Relaxed structures: WMo3N4

A uniaxial stress strained WMo3N4 along [010]. Positive strain is tensile. Indices refer to the conventional cell of the ordered crystal (Fmm2). On the hexagonal axes of the simpler crystal in which Mo and W aren't told apart, [010] is of the type <11-20>. The atoms and the rest of the lattice relaxed, so that the only stress is the imposed one.

WMo3N4 (Fmm2), -1.6% uniaxial strain along [010], relaxed in PBEsol (VASP):
{"group": "Fmm2", "cell": {"a": 5.602, "b": 5.702, "c": 9.899}, "sites": [["Mo", "4a", 0, 0, 0.9981], ["Mo", "8d", 0.2495, 0, 0.2509], ["N", "8b", 0.25, 0.25, 0.0826], ["N", "8c", 0, 0.2452, 0.3346], ["W", "4a", 0, 0, 0.4992]]}

WMo3N4 (Fmm2), -0.8% uniaxial strain along [010], relaxed in PBEsol (VASP):
{"group": "Fmm2", "cell": {"a": 5.647, "b": 5.689, "c": 9.884}, "sites": [["Mo", "4a", 0, 0, 0.9983], ["Mo", "8d", 0.2492, 0, 0.2509], ["N", "8b", 0.25, 0.25, 0.0825], ["N", "8c", 0, 0.2453, 0.3345], ["W", "4a", 0, 0, 0.4993]]}

WMo3N4 (Fmm2), +0.8% uniaxial strain along [010], relaxed in PBEsol (VASP):
{"group": "Fmm2", "cell": {"a": 5.666, "b": 5.738, "c": 9.853}, "sites": [["Mo", "4a", 0, 0, 0.0015], ["Mo", "8c", 0, 0.2485, 0.749], ["N", "8b", 0.25, 0.25, 0.4178], ["N", "8d", 0.2454, 0, 0.6657], ["W", "4a", 0, 0, 0.5003]]}

WMo3N4 (Fmm2), +1.6% uniaxial strain along [010], relaxed in PBEsol (VASP):
{"group": "Fmm2", "cell": {"a": 5.654, "b": 5.784, "c": 9.837}, "sites": [["Mo", "4a", 0, 0, 0.0015], ["Mo", "8c", 0, 0.2481, 0.7489], ["N", "8b", 0.25, 0.25, 0.4179], ["N", "8d", 0.2454, 0, 0.6657], ["W", "4a", 0, 0, 0.5001]]}

WMo3N4 (Fmm2), +1.6% uniaxial strain along [010], other dimensions held, relaxed in PBEsol (VASP):
{"group": "Fmm2", "cell": {"a": 5.678, "b": 5.784, "c": 9.868}, "sites": [["Mo", "4a", 0, 0, 0.0016], ["Mo", "8c", 0, 0.2481, 0.7489], ["N", "8b", 0.25, 0.25, 0.4179], ["N", "8d", 0.2452, 0, 0.6656], ["W", "4a", 0, 0, 0.5003]]}
